Relaxed structures: InGaS2

A uniaxial stress strained InGaS2 along [0001]. Positive strain is tensile. Indices refer to the conventional cell of the ordered crystal (P-6m2). The atoms and the rest of the lattice relaxed, so that the only stress is the imposed one.

InGaS2 (P-6m2), relaxed in PBE+D3 (SIESTA):
{"group": "P-6m2", "cell": {"a": 3.771, "c": 15.918}, "sites": [["Ga", "2g", 0, 0, 0.4225], ["In", "2i", "2/3", "1/3", 0.088], ["S", "2g", 0, 0, 0.1682], ["S", "2i", "2/3", "1/3", 0.3576]]}

InGaS2 (P-6m2), -3% uniaxial strain along [0001], relaxed in PBE+D3(BJ) (VASP):
{"group": "P-6m2", "cell": {"a": 3.742, "c": 15.366}, "sites": [["Ga", "2g", 0, 0, 0.4206], ["In", "2i", "2/3", "1/3", 0.0901], ["S", "2g", 0, 0, 0.1717], ["S", "2i", "2/3", "1/3", 0.3554]]}

InGaS2 (P-6m2), -3% uniaxial strain along [0001], relaxed in PBE+D3 (SIESTA):
{"group": "P-6m2", "cell": {"a": 3.79, "c": 15.44}, "sites": [["Ga", "2g", 0, 0, 0.4206], ["In", "2i", "2/3", "1/3", 0.0901], ["S", "2g", 0, 0, 0.1713], ["S", "2i", "2/3", "1/3", 0.3552]]}

InGaS2 (P-6m2), -1.5% uniaxial strain along [0001], relaxed in PBE+D3(BJ) (VASP):
{"group": "P-6m2", "cell": {"a": 3.734, "c": 15.604}, "sites": [["Ga", "2g", 0, 0, 0.4216], ["In", "2i", "2/3", "1/3", 0.089], ["S", "2g", 0, 0, 0.1699], ["S", "2i", "2/3", "1/3", 0.3566]]}

InGaS2 (P-6m2), -1.5% uniaxial strain along [0001], relaxed in PBE+D3 (SIESTA):
{"group": "P-6m2", "cell": {"a": 3.779, "c": 15.679}, "sites": [["Ga", "2g", 0, 0, 0.4215], ["In", "2i", "2/3", "1/3", 0.0891], ["S", "2g", 0, 0, 0.1699], ["S", "2i", "2/3", "1/3", 0.3563]]}

InGaS2 (P-6m2), +1.5% uniaxial strain along [0001], relaxed in PBE+D3(BJ) (VASP):
{"group": "P-6m2", "cell": {"a": 3.722, "c": 16.079}, "sites": [["Ga", "2g", 0, 0, 0.4236], ["In", "2i", "2/3", "1/3", 0.0869], ["S", "2g", 0, 0, 0.1664], ["S", "2i", "2/3", "1/3", 0.3596]]}

InGaS2 (P-6m2), +1.5% uniaxial strain along [0001], relaxed in PBE+D3 (SIESTA):
{"group": "P-6m2", "cell": {"a": 3.764, "c": 16.156}, "sites": [["Ga", "2g", 0, 0, 0.4235], ["In", "2i", "2/3", "1/3", 0.0869], ["S", "2g", 0, 0, 0.1665], ["S", "2i", "2/3", "1/3", 0.359]]}

InGaS2 (P-6m2), +3% uniaxial strain along [0001], relaxed in PBE+D3(BJ) (VASP):
{"group": "P-6m2", "cell": {"a": 3.719, "c": 16.317}, "sites": [["Ga", "2g", 0, 0, 0.4246], ["In", "2i", "2/3", "1/3", 0.0857], ["S", "2g", 0, 0, 0.1644], ["S", "2i", "2/3", "1/3", 0.3612]]}

InGaS2 (P-6m2), +3% uniaxial strain along [0001], relaxed in PBE+D3 (SIESTA):
{"group": "P-6m2", "cell": {"a": 3.759, "c": 16.395}, "sites": [["Ga", "2g", 0, 0, 0.4245], ["In", "2i", "2/3", "1/3", 0.0858], ["S", "2g", 0, 0, 0.1646], ["S", "2i", "2/3", "1/3", 0.3606]]}

InGaS2 (P-6m2), +3% uniaxial strain along [0001], other dimensions held, relaxed in PBE+D3(BJ) (VASP):
{"group": "P-6m2", "cell": {"a": 3.727, "c": 16.317}, "sites": [["Ga", "2g", 0, 0, 0.4245], ["In", "2i", "2/3", "1/3", 0.0858], ["S", "2g", 0, 0, 0.1642], ["S", "2i", "2/3", "1/3", 0.3614]]}

InGaS2 (P-6m2), +3% uniaxial strain along [0001], other dimensions held, relaxed in PBE+D3 (SIESTA):
{"group": "P-6m2", "cell": {"a": 3.771, "c": 16.395}, "sites": [["Ga", "2g", 0, 0, 0.4245], ["In", "2i", "2/3", "1/3", 0.0859], ["S", "2g", 0, 0, 0.1643], ["S", "2i", "2/3", "1/3", 0.3609]]}
